Relaxed structures: ScHfMo4

In ScHfMo4, every Hf atom was replaced by Ti, Zr or Ta. Each began in the structure of ScHfMo4, and the atoms and the lattice relaxed within its symmetry.

ScHfMo4 (F-43m), relaxed in SOGGA (VASP):
{"group": "F-43m", "cell": {"a": 7.484}, "sites": [["Hf", "4c", 0.25, 0.25, 0.25], ["Mo", "16e", 0.1251, 0.1251, 0.6251], ["Sc", "4a", 0, 0, 0]]}

ScHfMo4 (F-43m), relaxed in optB88-vdW (Quantum ESPRESSO):
{"group": "F-43m", "cell": {"a": 7.554}, "sites": [["Hf", "4c", 0.25, 0.25, 0.25], ["Mo", "16e", 0.1251, 0.1251, 0.6251], ["Sc", "4a", 0, 0, 0]]}

ScHfMo4 (F-43m), relaxed in SCAN (VASP):
{"group": "F-43m", "cell": {"a": 7.53}, "sites": [["Hf", "4c", 0.25, 0.25, 0.25], ["Mo", "16e", 0.1251, 0.1251, 0.6251], ["Sc", "4a", 0, 0, 0]]}

ScTiMo4 (F-43m), relaxed in PBEsol (our DFT code):
{"group": "F-43m", "cell": {"a": 7.42}, "sites": [["Mo", "16e", 0.125, 0.125, 0.625], ["Sc", "4a", 0, 0, 0], ["Ti", "4c", 0.25, 0.25, 0.25]]}

ScTiMo4 (F-43m), relaxed in SOGGA (VASP):
{"group": "F-43m", "cell": {"a": 7.408}, "sites": [["Mo", "16e", 0.125, 0.125, 0.625], ["Sc", "4a", 0, 0, 0], ["Ti", "4c", 0.25, 0.25, 0.25]]}

ScTiMo4 (F-43m), relaxed in optB88-vdW (Quantum ESPRESSO):
{"group": "F-43m", "cell": {"a": 7.481}, "sites": [["Mo", "16e", 0.125, 0.125, 0.625], ["Sc", "4a", 0, 0, 0], ["Ti", "4c", 0.25, 0.25, 0.25]]}

ScTiMo4 (F-43m), relaxed in SCAN (VASP):
{"group": "F-43m", "cell": {"a": 7.46}, "sites": [["Mo", "16e", 0.1251, 0.1251, 0.6251], ["Sc", "4a", 0, 0, 0], ["Ti", "4c", 0.25, 0.25, 0.25]]}

ScTiMo4 (F-43m), relaxed in HSE06 (our DFT code):
{"group": "F-43m", "cell": {"a": 7.444}, "sites": [["Mo", "16e", 0.1252, 0.1252, 0.6252], ["Sc", "4a", 0, 0, 0], ["Ti", "4c", 0.25, 0.25, 0.25]]}

ScZrMo4 (F-43m), relaxed in PBEsol (our DFT code):
{"group": "F-43m", "cell": {"a": 7.516}, "sites": [["Mo", "16e", 0.1252, 0.1252, 0.6252], ["Sc", "4a", 0, 0, 0], ["Zr", "4c", 0.25, 0.25, 0.25]]}

ScZrMo4 (F-43m), relaxed in SOGGA (VASP):
{"group": "F-43m", "cell": {"a": 7.504}, "sites": [["Mo", "16e", 0.1251, 0.1251, 0.6251], ["Sc", "4a", 0, 0, 0], ["Zr", "4c", 0.25, 0.25, 0.25]]}

ScZrMo4 (F-43m), relaxed in optB88-vdW (Quantum ESPRESSO):
{"group": "F-43m", "cell": {"a": 7.578}, "sites": [["Mo", "16e", 0.1252, 0.1252, 0.6252], ["Sc", "4a", 0, 0, 0], ["Zr", "4c", 0.25, 0.25, 0.25]]}

ScZrMo4 (F-43m), relaxed in SCAN (VASP):
{"group": "F-43m", "cell": {"a": 7.562}, "sites": [["Mo", "16e", 0.1252, 0.1252, 0.6252], ["Sc", "4a", 0, 0, 0], ["Zr", "4c", 0.25, 0.25, 0.25]]}

ScZrMo4 (F-43m), relaxed in HSE06 (our DFT code):
{"group": "F-43m", "cell": {"a": 7.549}, "sites": [["Mo", "16e", 0.1253, 0.1253, 0.6253], ["Sc", "4a", 0, 0, 0], ["Zr", "4c", 0.25, 0.25, 0.25]]}

ScTaMo4 (F-43m), relaxed in r2SCAN (our DFT code):
{"group": "F-43m", "cell": {"a": 7.478}, "sites": [["Mo", "16e", 0.125, 0.125, 0.625], ["Sc", "4a", 0, 0, 0], ["Ta", "4c", 0.25, 0.25, 0.25]]}

ScTaMo4 (F-43m), relaxed in PBEsol (our DFT code):
{"group": "F-43m", "cell": {"a": 7.425}, "sites": [["Mo", "16e", 0.1249, 0.1249, 0.6249], ["Sc", "4a", 0, 0, 0], ["Ta", "4c", 0.25, 0.25, 0.25]]}

ScTaMo4 (F-43m), relaxed in SOGGA (VASP):
{"group": "F-43m", "cell": {"a": 7.414}, "sites": [["Mo", "16e", 0.1249, 0.1249, 0.6249], ["Sc", "4a", 0, 0, 0], ["Ta", "4c", 0.25, 0.25, 0.25]]}

ScTaMo4 (F-43m), relaxed in optB88-vdW (Quantum ESPRESSO):
{"group": "F-43m", "cell": {"a": 7.485}, "sites": [["Mo", "16e", 0.1249, 0.1249, 0.6249], ["Sc", "4a", 0, 0, 0], ["Ta", "4c", 0.25, 0.25, 0.25]]}

ScTaMo4 (F-43m), relaxed in SCAN (VASP):
{"group": "F-43m", "cell": {"a": 7.457}, "sites": [["Mo", "16e", 0.1249, 0.1249, 0.6249], ["Sc", "4a", 0, 0, 0], ["Ta", "4c", 0.25, 0.25, 0.25]]}

ScTaMo4 (F-43m), relaxed in HSE06 (our DFT code):
{"group": "F-43m", "cell": {"a": 7.452}, "sites": [["Mo", "16e", 0.1251, 0.1251, 0.6251], ["Sc", "4a", 0, 0, 0], ["Ta", "4c", 0.25, 0.25, 0.25]]}

ScTiMo4 (F-43m), held on the lattice of ScHfMo4, relaxed in r2SCAN (our DFT code):
{"group": "F-43m", "cell": {"a": 7.554}, "sites": [["Mo", "16e", 0.1251, 0.1251, 0.6251], ["Sc", "4a", 0, 0, 0], ["Ti", "4c", 0.25, 0.25, 0.25]]}

ScTiMo4 (F-43m), held on the lattice of ScHfMo4, relaxed in PBEsol (our DFT code):
{"group": "F-43m", "cell": {"a": 7.497}, "sites": [["Mo", "16e", 0.1251, 0.1251, 0.6251], ["Sc", "4a", 0, 0, 0], ["Ti", "4c", 0.25, 0.25, 0.25]]}

ScTiMo4 (F-43m), held on the lattice of ScHfMo4, relaxed in SOGGA (VASP):
{"group": "F-43m", "cell": {"a": 7.484}, "sites": [["Mo", "16e", 0.1251, 0.1251, 0.6251], ["Sc", "4a", 0, 0, 0], ["Ti", "4c", 0.25, 0.25, 0.25]]}

ScTiMo4 (F-43m), held on the lattice of ScHfMo4, relaxed in optB88-vdW (Quantum ESPRESSO):
{"group": "F-43m", "cell": {"a": 7.554}, "sites": [["Mo", "16e", 0.1251, 0.1251, 0.6251], ["Sc", "4a", 0, 0, 0], ["Ti", "4c", 0.25, 0.25, 0.25]]}

ScTiMo4 (F-43m), held on the lattice of ScHfMo4, relaxed in SCAN (VASP):
{"group": "F-43m", "cell": {"a": 7.53}, "sites": [["Mo", "16e", 0.1251, 0.1251, 0.6251], ["Sc", "4a", 0, 0, 0], ["Ti", "4c", 0.25, 0.25, 0.25]]}

ScTiMo4 (F-43m), held on the lattice of ScHfMo4, relaxed in HSE06 (our DFT code):
{"group": "F-43m", "cell": {"a": 7.534}, "sites": [["Mo", "16e", 0.1252, 0.1252, 0.6252], ["Sc", "4a", 0, 0, 0], ["Ti", "4c", 0.25, 0.25, 0.25]]}
